Relaxed structures: Ga7P5As2

In Ga7P5As2, one Ga atom in 14 (site 4 of 4) was replaced by Zn or Pb. All runs used one cell of 28 atoms, in which the atoms and the lattice relaxed.

Ga7P5As2 (Imm2), relaxed in r2SCAN:
{"group": "Imm2", "cell": {"a": 3.897, "b": 27.295, "c": 5.509}, "sites": [["As", "4d", 0, 0.287, 0.2503], ["Ga", "2b", 0, 0.5, 0.9966], ["Ga", "4d", 0, 0.0703, 0.9961], ["Ga", "4d", 0, 0.2116, 0.0108], ["Ga", "4d", 0, 0.3602, 0.9951], ["P", "2a", 0, 0, 0.2489], ["P", "4d", 0, 0.1401, 0.2505], ["P", "4d", 0, 0.4299, 0.2494]]}

Ga7P5As2 (Imm2), relaxed in PBEsol:
{"group": "Imm2", "cell": {"a": 3.889, "b": 27.238, "c": 5.497}, "sites": [["As", "4d", 0, 0.287, 0.2501], ["Ga", "2b", 0, 0.5, 0.9964], ["Ga", "4d", 0, 0.0702, 0.9959], ["Ga", "4d", 0, 0.2115, 0.0113], ["Ga", "4d", 0, 0.3603, 0.9949], ["P", "2a", 0, 0, 0.2489], ["P", "4d", 0, 0.14, 0.2506], ["P", "4d", 0, 0.43, 0.2495]]}

Zn substituting for Ga (site 4 of 4) in Ga7P5As2 (Imm2), 1 in 14, relaxed in r2SCAN:
28
Lattice="-3.8774 0.0011 5.5059 -3.8775 -0.0011 -5.5059 1.9387 -13.6858 2.7503" pbc="T T T"
Ga -1.939 -13.684 -2.745
Ga -1.958 -9.857 -2.723
Ga -1.939 -1.918 -2.74
P -3.878 -9.86 -1.363
P -3.878 -1.906 -1.375
As -3.878 -5.843 -1.338
Zn -3.878 -7.916 -0.103
Ga -3.878 -11.77 -0.003
Ga 0 -11.756 0.021
Ga -3.878 -3.822 0.002
Ga 0 -3.828 0.026
P -1.945 -11.759 1.375
As -1.958 -7.85 1.395
As -5.797 -7.849 1.396
P -5.811 -3.833 1.374
P -1.944 -3.841 1.373
P -1.939 -0.013 1.38
Ga -5.84 -5.794 2.687
Ga -1.915 -5.798 2.687
Ga -1.939 -13.674 2.76
Ga -1.92 -9.854 2.783
Ga -1.939 -1.929 2.765
P -3.877 -13.678 4.133
P -3.877 -9.842 4.129
As -3.877 -5.835 4.134
P -3.876 -1.92 4.133
Ga -3.877 -7.893 5.457
P -1.932 -11.763 6.882

Zn substituting for Ga (site 4 of 4) in Ga7P5As2 (Imm2), 1 in 14, relaxed in PBEsol:
28
Lattice="-3.8677 0.0012 5.4921 -3.8689 -0.0012 -5.4929 1.9344 -13.6521 2.7435" pbc="T T T"
Ga -1.934 -13.649 -2.739
Ga -1.953 -9.833 -2.716
Ga -1.934 -1.912 -2.732
P -3.869 -9.835 -1.36
P -3.87 -1.901 -1.373
As -3.869 -5.836 -1.33
Zn -3.868 -7.903 -0.104
Ga -3.868 -11.742 -0.003
Ga 0 -11.727 0.021
Ga -3.868 -3.812 0.002
Ga 0 -3.816 0.026
P -1.941 -11.73 1.371
As -5.774 -7.83 1.387
As -1.964 -7.832 1.387
P -5.797 -3.82 1.37
P -1.94 -3.829 1.368
P -1.935 -0.013 1.375
Ga -5.827 -5.777 2.679
Ga -1.908 -5.782 2.679
Ga -1.934 -13.64 2.753
Ga -1.914 -9.831 2.776
Ga -1.934 -1.923 2.759
P -3.867 -13.644 4.122
P -3.868 -9.82 4.118
As -3.868 -5.821 4.124
P -3.867 -1.914 4.122
Ga -3.868 -7.877 5.448
P -1.927 -11.734 6.864

Pb substituting for Ga (site 4 of 4) in Ga7P5As2 (Imm2), 1 in 14, relaxed in r2SCAN:
28
Lattice="-3.9172 0.0017 5.5347 -3.9199 -0.0017 -5.5366 1.9599 -13.9225 2.7642" pbc="T T T"
Ga -3.919 -0.034 -5.524
Ga -1.959 -1.925 -2.752
Ga -1.951 -10.13 -2.746
As -3.924 -5.604 -1.465
P -3.924 -1.852 -1.407
Pb -3.914 -8.017 -0.127
Ga -3.918 -12.136 0.004
Ga 0.001 -11.981 0.018
Ga 0.001 -3.883 0.028
Ga -3.918 -3.71 0.023
P -1.975 -11.983 1.358
P -1.974 -3.889 1.36
P -5.863 -3.846 1.367
P -1.964 -0.095 1.365
As -6.036 -7.99 1.561
As -1.795 -7.989 1.559
Ga -5.864 -5.804 2.707
Ga -1.975 -5.825 2.705
Ga -1.959 -13.885 2.77
Ga -1.97 -10.106 2.79
Ga -1.96 -1.99 2.777
P -3.914 -13.91 4.147
P -0.003 -10.341 4.055
P -3.914 -1.965 4.15
P -3.917 -10.03 4.165
As -3.917 -5.93 4.173
Ga -3.913 -8.035 5.478
P -1.942 -12.028 6.902

Pb substituting for Ga (site 4 of 4) in Ga7P5As2 (Imm2), 1 in 14, relaxed in PBEsol:
28
Lattice="-3.9065 0.0013 5.5206 -3.9121 -0.0013 -5.5246 1.956 -13.8899 2.7591" pbc="T T T"
Ga -3.911 -0.034 -5.51
Ga -1.948 -10.109 -2.741
Ga -1.954 -1.919 -2.745
As -3.916 -5.607 -1.454
P -3.915 -1.846 -1.406
Pb -3.904 -8.002 -0.11
Ga -3.909 -12.107 0.009
Ga 0.002 -11.956 0.018
Ga 0.002 -3.87 0.027
Ga -3.908 -3.699 0.025
P -1.968 -11.955 1.355
P -1.966 -3.876 1.357
P -5.852 -3.833 1.363
P -1.959 -0.093 1.361
As -6.036 -7.973 1.556
As -1.775 -7.971 1.555
Ga -5.85 -5.789 2.693
Ga -1.97 -5.81 2.693
Ga -1.954 -13.851 2.766
Ga -1.964 -10.084 2.783
Ga -1.954 -1.984 2.773
P -3.904 -13.878 4.137
P -0.002 -10.304 4.055
P -3.908 -10.014 4.149
P -3.904 -1.959 4.138
As -3.908 -5.914 4.159
Ga -3.901 -8.021 5.44
P -1.939 -12.003 6.887
